Relaxed structures: MoRuAl4

Films of MoRuAl4 with (100) faces were cut to different thicknesses. Each has the bulk's composition, and bare surfaces. Indices refer to the conventional cell of the ordered crystal (Cmmm). On the tetragonal axes of the simpler crystal in which Mo and Ru aren't told apart, (100) is of the type {110}. The in-plane lattice was held at the bulk's, and all atoms relaxed.

The (100) surface of MoRuAl4 (Cmmm), 4.5 Å film, relaxed in r2SCAN (VASP):
12
Lattice="8.4919 0 0 0 4.5282 0 0 0 15.255" pbc="T T F"
Al 1.516 0 6.312
Al 6.976 0 6.312
Al 2.812 2.264 6.353
Al 5.68 2.264 6.353
Mo 0 2.264 6.686
Ru 4.246 0 6.876
Ru 0 0 8.379
Mo 4.246 2.264 8.569
Al 2.73 0 8.943
Al 5.762 0 8.943
Al 1.434 2.264 8.902
Al 7.058 2.264 8.902

The (100) surface of MoRuAl4 (Cmmm), 4.5 Å film, relaxed in PBEsol (VASP):
12
Lattice="8.4825 0 0 0 4.5218 0 0 0 15.255" pbc="T T F"
Al 1.509 0 6.303
Al 6.974 0 6.303
Al 2.81 2.261 6.344
Al 5.672 2.261 6.344
Mo 0 2.261 6.71
Ru 4.241 0 6.884
Ru 0 0 8.371
Mo 4.241 2.261 8.545
Al 1.431 2.261 8.911
Al 7.051 2.261 8.911
Al 2.732 0 8.952
Al 5.75 0 8.952

The (100) surface of MoRuAl4 (Cmmm), 6.8 Å film, relaxed in r2SCAN (VASP):
18
Lattice="8.4919 0 0 0 4.5282 0 0 0 17.51" pbc="T T F"
Mo 0 2.264 6.411
Al 1.385 0 6.54
Al 7.107 0 6.54
Al 2.824 2.264 6.523
Al 5.667 2.264 6.523
Ru 4.246 0 6.704
Ru 0 0 8.755
Al 2.84 0 8.755
Al 5.652 0 8.755
Al 1.307 2.264 8.755
Mo 4.246 2.264 8.755
Al 7.184 2.264 8.755
Ru 4.246 0 10.805
Al 1.385 0 10.97
Al 7.107 0 10.97
Al 2.824 2.264 10.987
Al 5.667 2.264 10.987
Mo 0 2.264 11.099

The (100) surface of MoRuAl4 (Cmmm), 6.8 Å film, relaxed in PBEsol (VASP):
18
Lattice="8.4825 0 0 0 4.5218 0 0 0 17.51" pbc="T T F"
Mo 0 2.261 6.439
Al 1.38 0 6.516
Al 7.102 0 6.516
Al 2.829 2.261 6.509
Al 5.654 2.261 6.509
Ru 4.241 0 6.722
Ru 0 0 8.755
Al 2.823 0 8.755
Al 5.659 0 8.755
Al 1.306 2.261 8.755
Mo 4.241 2.261 8.755
Al 7.177 2.261 8.755
Ru 4.241 0 10.788
Al 1.38 0 10.994
Al 7.102 0 10.994
Al 2.829 2.261 11.001
Al 5.654 2.261 11.001
Mo 0 2.261 11.071

The (100) surface of MoRuAl4 (Cmmm), 9.0 Å film, relaxed in r2SCAN (VASP):
24
Lattice="8.4919 0 0 0 4.5282 0 0 0 19.765" pbc="T T F"
Mo 0 2.264 6.395
Al 2.853 2.264 6.497
Al 5.639 2.264 6.497
Al 1.414 0 6.575
Al 7.078 0 6.575
Ru 4.246 0 6.704
Al 1.338 2.264 8.702
Al 7.154 2.264 8.702
Ru 0 0 8.775
Al 2.888 0 8.814
Al 5.603 0 8.814
Mo 4.246 2.264 8.762
Al 1.357 0 10.951
Ru 4.246 0 10.99
Al 7.134 0 10.951
Mo 0 2.264 11.003
Al 2.908 2.264 11.063
Al 5.584 2.264 11.063
Ru 0 0 13.061
Al 2.832 0 13.19
Al 5.66 0 13.19
Al 1.393 2.264 13.268
Al 7.099 2.264 13.268
Mo 4.246 2.264 13.37

The (100) surface of MoRuAl4 (Cmmm), 9.0 Å film, relaxed in PBEsol (VASP):
24
Lattice="8.4825 0 0 0 4.5218 0 0 0 19.765" pbc="T T F"
Mo 0 2.261 6.426
Al 2.848 2.261 6.48
Al 5.635 2.261 6.48
Al 1.411 0 6.559
Al 7.071 0 6.559
Ru 4.241 0 6.723
Al 1.336 2.261 8.718
Mo 4.241 2.261 8.745
Al 7.146 2.261 8.718
Ru 0 0 8.774
Al 2.883 0 8.82
Al 5.6 0 8.82
Al 1.358 0 10.945
Al 7.124 0 10.945
Ru 4.241 0 10.991
Mo 0 2.261 11.02
Al 2.905 2.261 11.047
Al 5.577 2.261 11.047
Ru 0 0 13.042
Al 2.83 0 13.206
Al 5.653 0 13.206
Al 1.394 2.261 13.285
Mo 4.241 2.261 13.339
Al 7.089 2.261 13.285
